Computed properties of Sn3ZnS2Se2 (I4/mmm)

This crystal was derived from Cd3ZnS2Se2 (I4/mmm; itself made from CdS by substitution) by replacing Cd by Mg, then replacing Mg by Sn.

Method
The geometry is from PBE (VASP, 450 eV cutoff) under symmetry constraints. Values from the machine-learned potential PET-MAD-S 1.6 follow a separate relaxation.

Computing times, on virtual CPUs of a shared server
Method | k-points | One run
PBE (VASP) | 9×9×9 | 2.9 min on 4 CPUs
LAK (VASP) | 9×9×9 | 12 min on 2 CPUs
PET-MAD-S 1.6 | n/a | under 1 s on 1 CPU
One run is the wall time to compute the 8-atom cell from scratch, at fixed geometry with those k-points, plus any analysis of its bands, orbitals and charges, which differs between methods.

A machine-learned potential finds that this structure, once disturbed, distorts and gains at least 65 meV per atom. The density of states is a broadened average over interpolated bands, and can be 20% or more from the value at the Fermi level itself. The formation energy's elemental references include the S8 molecule.

Structure
The crystal is tetragonal (I4/mmm). Its primitive cell in POSCAR format:
Sn3ZnS2Se2
1.0
-2.9123 5.7673 -2.9123
2.9123 5.7673 2.9123
2.9123 -5.7673 -2.9123
S Zn Se Sn
2 1 2 3
Direct
0.2238 0.2238 0
0.7762 0.7762 0
0 0 0
0 0.5 0.5
0.5 0 0.5
0.75 0.25 0.5
0.25 0.75 0.5
0.5 0.5 0

Stability
At 0 K, PET-MAD-S 1.6 finds it unstable, with imaginary vibration at the zone centre (down to 86i cm⁻¹).

Properties
Property | PBE | PET-MAD-S 1.6
Formation energy (eV/atom) | −0.362 | −0.402
Volume per atom (Å³) | 24.46 | 24.01
Density of states at E_F (states/eV per atom) | 0.11 | n/a

It has no band gap in PBE.